Relaxed structures: Ge5Si2C

One point defect at a time was put into Ge5Si2C: C vacancy; Ge-on-Si antisite (site 2 of 2); Ge vacancy (site 2 of 5). The perfect cell has 32 atoms. Its lattice was held, and the atoms relaxed.

Ge5Si2C (Cm), relaxed in r2SCAN:
{"group": "Cm", "cell": {"a": 12.522, "b": 3.778, "c": 6.568, "beta": 99.98}, "sites": [["C", "2a", 0.0002, 0.5, 0.4974], ["Ge", "2a", 0.0536, 0, 0.6537], ["Ge", "2a", 0.0549, 0.5, 0.221], ["Ge", "2a", 0.2529, 0.5, 0.2635], ["Ge", "2a", 0.3048, 0.5, 0.9323], ["Ge", "2a", 0.3376, 0, 0.4468], ["Si", "2a", 0.2482, 0, 0.7338], ["Si", "2a", 0.4976, 0.5, 0.0015]]}

Ge5Si2C (Cm), relaxed in PBEsol:
{"group": "Cm", "cell": {"a": 12.516, "b": 3.768, "c": 6.557, "beta": 100.01}, "sites": [["C", "2a", 0.0008, 0.5, 0.4985], ["Ge", "2a", 0.0531, 0, 0.6516], ["Ge", "2a", 0.0546, 0.5, 0.2222], ["Ge", "2a", 0.2524, 0.5, 0.2644], ["Ge", "2a", 0.3047, 0.5, 0.9326], ["Ge", "2a", 0.3388, 0, 0.4476], ["Si", "2a", 0.2478, 0, 0.7325], ["Si", "2a", 0.498, 0.5, 0.0006]]}

A neutral C vacancy in Ge5Si2C (Cm), 32-atom cell, relaxed in r2SCAN:
31
Lattice="-6.2609 -5.6675 -0.0002 -5.1228 1.8892 -6.4686 1.1381 -7.5567 -6.4684" pbc="T T T"
Si -4.076 -5.713 -12.868
Ge -9.871 -9.405 -11.531
Ge -7.495 -9.6 -10.936
Ge -6.607 -7.503 -10.023
C -4.619 -7.469 -9.697
C -4.623 -3.752 -9.746
Si -7.687 -11.33 -8.98
Ge -4.009 -5.629 -8.8
Ge -4.146 -1.916 -8.73
Ge -4.109 -9.162 -8.592
Si -8.056 -7.496 -8.123
Si -8.042 -3.825 -8.134
Ge -7.492 -9.575 -7.143
Ge -1.223 -7.413 -7.116
Ge -7.526 -5.635 -6.723
Ge -7.648 -1.96 -6.735
Si -5.145 -5.703 -6.533
Si -5.27 -1.878 -6.521
Si -5.222 -9.366 -6.442
Ge -4.724 -3.783 -5.235
Ge -4.75 -7.536 -5
Ge -4.783 -0.043 -5.008
Ge -2.29 -7.525 -4.909
Ge -2.286 -3.817 -4.934
Ge -8.624 -5.505 -4.492
Ge -1.49 -5.669 -3.573
Ge -1.498 -1.938 -3.573
C -5.764 -7.652 -3.222
Ge -6.122 -3.789 -3.154
Ge -5.265 -5.957 -2.106
Si -2.909 -1.926 -1.642

A neutral C vacancy in Ge5Si2C (Cm), 32-atom cell, relaxed in PBEsol:
31
Lattice="-6.2579 -5.6518 0.0007 -5.1194 1.8839 -6.4568 1.1385 -7.5358 -6.4575" pbc="T T T"
Si -4.065 -5.695 -12.851
Ge -9.838 -9.387 -11.498
Ge -7.446 -9.629 -10.885
Ge -6.587 -7.49 -10.006
C -4.609 -7.432 -9.677
C -4.607 -3.747 -9.724
Si -7.746 -11.306 -8.906
Ge -4.023 -5.607 -8.781
Ge -4.139 -1.918 -8.726
Ge -4.11 -9.129 -8.599
Si -8.048 -7.476 -8.11
Si -8.044 -3.812 -8.132
Ge -7.482 -9.561 -7.13
Ge -1.228 -7.387 -7.102
Ge -7.532 -5.616 -6.703
Ge -7.647 -1.952 -6.721
Si -5.147 -5.691 -6.529
Si -5.261 -1.863 -6.521
Si -5.203 -9.347 -6.434
Ge -4.721 -3.769 -5.229
Ge -4.755 -7.515 -4.984
Ge -4.767 -0.039 -4.991
Ge -2.295 -7.513 -4.898
Ge -2.284 -3.806 -4.928
Ge -8.598 -5.439 -4.451
Ge -1.471 -5.656 -3.566
Ge -1.485 -1.929 -3.573
C -5.758 -7.638 -3.215
Ge -6.186 -3.767 -3.189
Ge -5.274 -5.938 -2.126
Si -2.909 -1.922 -1.65

A neutral Ge-on-Si antisite (site 2 of 2) in Ge5Si2C (Cm), 32-atom cell, relaxed in r2SCAN:
32
Lattice="-6.2609 -5.6675 -0.0002 -5.1228 1.8892 -6.4686 1.1381 -7.5567 -6.4684" pbc="T T T"
Ge -9.812 -9.448 -11.507
Ge -7.38 -9.444 -11.242
Ge -6.531 -7.564 -10.046
C -4.555 -7.559 -9.721
C -4.554 -3.776 -9.721
Ge -4.058 -9.445 -8.711
Ge -4.088 -5.668 -8.711
Ge -4.059 -1.89 -8.708
Si -7.974 -7.555 -8.191
Ge -1.713 -5.668 -8.193
Si -7.973 -3.778 -8.191
Ge -7.476 -9.418 -6.885
Ge -1.219 -7.586 -6.884
Ge -7.497 -5.667 -6.911
Ge -7.49 -1.889 -6.913
Si -5.144 -9.443 -6.455
Si 1.113 -7.561 -6.456
Si -5.164 -5.668 -6.457
Si -5.155 -1.887 -6.459
Ge -4.684 -7.555 -5.037
Ge -4.682 -3.777 -5.045
Ge -4.684 -0.001 -5.035
Ge -2.257 -7.558 -4.753
Ge -8.516 -5.674 -4.768
Ge -2.256 -3.772 -4.757
Ge -1.407 -5.664 -3.58
Ge -7.647 -3.778 -3.612
Ge -1.4 -1.886 -3.573
C -5.678 -3.778 -3.257
C -5.684 -7.557 -3.25
Ge -5.195 -5.667 -2.242
Si -2.851 -1.891 -1.723

A neutral Ge-on-Si antisite (site 2 of 2) in Ge5Si2C (Cm), 32-atom cell, relaxed in PBEsol:
32
Lattice="-6.2579 -5.6518 0.0007 -5.1194 1.8839 -6.4568 1.1385 -7.5358 -6.4575" pbc="T T T"
Ge -9.812 -9.422 -11.478
Ge -7.383 -9.418 -11.218
Ge -6.513 -7.544 -10.022
C -4.545 -7.539 -9.697
C -4.544 -3.765 -9.696
Ge -4.06 -9.419 -8.709
Ge -4.091 -5.652 -8.708
Ge -4.06 -1.885 -8.706
Si -7.975 -7.535 -8.185
Ge -1.716 -5.652 -8.186
Si -7.973 -3.767 -8.185
Ge -7.472 -9.39 -6.869
Ge -1.219 -7.566 -6.868
Ge -7.496 -5.652 -6.896
Ge -7.487 -1.883 -6.899
Si 1.12 -7.54 -6.451
Si -5.157 -5.653 -6.451
Si -5.146 -1.881 -6.454
Si -5.134 -9.417 -6.449
Ge -4.687 -7.533 -5.02
Ge -4.685 -3.766 -5.029
Ge -4.687 -0.001 -5.017
Ge -8.518 -5.66 -4.754
Ge -2.263 -7.537 -4.738
Ge -2.262 -3.762 -4.742
Ge -1.391 -5.648 -3.568
Ge -7.629 -3.768 -3.602
Ge -1.385 -1.88 -3.56
C -5.674 -7.536 -3.236
C -5.669 -3.767 -3.245
Ge -5.196 -5.651 -2.252
Si -2.855 -1.886 -1.729

A neutral Ge vacancy (site 2 of 5) in Ge5Si2C (Cm), 32-atom cell, relaxed in r2SCAN:
31
Lattice="-6.2609 -5.6675 -0.0002 -5.1228 1.8892 -6.4686 1.1381 -7.5567 -6.4684" pbc="T T T"
Si -3.993 -5.673 -12.929
Ge -9.802 -9.429 -11.51
Ge -7.377 -9.441 -11.22
Ge -6.53 -7.5 -10.01
C -4.554 -7.549 -9.722
C -4.533 -3.722 -9.725
Ge -4.11 -9.464 -8.709
Ge -4.068 -5.659 -8.71
Ge -4.005 -1.879 -8.697
Si -7.981 -3.73 -8.278
Si -7.948 -7.611 -8.087
Si -1.717 -5.607 -8.113
Ge -1.207 -7.59 -6.957
Ge -7.484 -5.621 -6.942
Ge -7.517 -1.895 -6.909
Ge -7.669 -9.451 -6.578
Si -5.151 -5.654 -6.464
Si -5.162 -1.902 -6.48
Si -5.238 -9.443 -6.431
Ge -4.61 -3.773 -5.088
Ge -4.661 -7.553 -5.049
Ge -4.682 -0.025 -5.045
Ge -2.219 -7.389 -4.767
Ge -8.496 -5.841 -4.752
Ge -1.353 -5.272 -3.683
Ge -1.36 -2.291 -3.683
Ge -7.665 -3.829 -3.565
C -5.67 -7.607 -3.265
C -5.675 -3.793 -3.274
Ge -5.215 -5.67 -2.266
Si -2.875 -1.942 -1.796

A neutral Ge vacancy (site 2 of 5) in Ge5Si2C (Cm), 32-atom cell, relaxed in PBEsol:
31
Lattice="-6.2579 -5.6518 0.0007 -5.1194 1.8839 -6.4568 1.1385 -7.5358 -6.4575" pbc="T T T"
Ge -9.8 -9.399 -11.491
Ge -7.373 -9.412 -11.205
Ge -6.518 -7.483 -9.971
C -4.544 -7.528 -9.698
C -4.53 -3.711 -9.713
Ge -4.112 -9.438 -8.701
Ge -4.066 -5.631 -8.706
Ge -4 -1.876 -8.693
Si -7.978 -3.727 -8.301
Si -1.715 -5.556 -8.08
Si -7.939 -7.619 -8.043
Ge -1.21 -7.57 -6.956
Ge -7.479 -5.598 -6.928
Ge -7.508 -1.895 -6.913
Si -5.136 -5.625 -6.451
Ge -1.445 -3.775 -6.451
Si -5.149 -1.91 -6.471
Si -5.252 -9.415 -6.433
Ge -4.663 -7.536 -5.041
Ge -4.563 -3.761 -5.043
Ge -4.69 -0.027 -5.03
Ge -2.222 -7.379 -4.752
Ge -8.5 -5.815 -4.73
Ge -1.348 -5.237 -3.719
Ge -1.357 -2.309 -3.719
Ge -7.649 -3.811 -3.543
C -5.668 -7.588 -3.264
C -5.666 -3.782 -3.261
Ge -5.223 -5.665 -2.277
Si -2.871 -1.936 -1.827
Si -0.006 -0.006 0
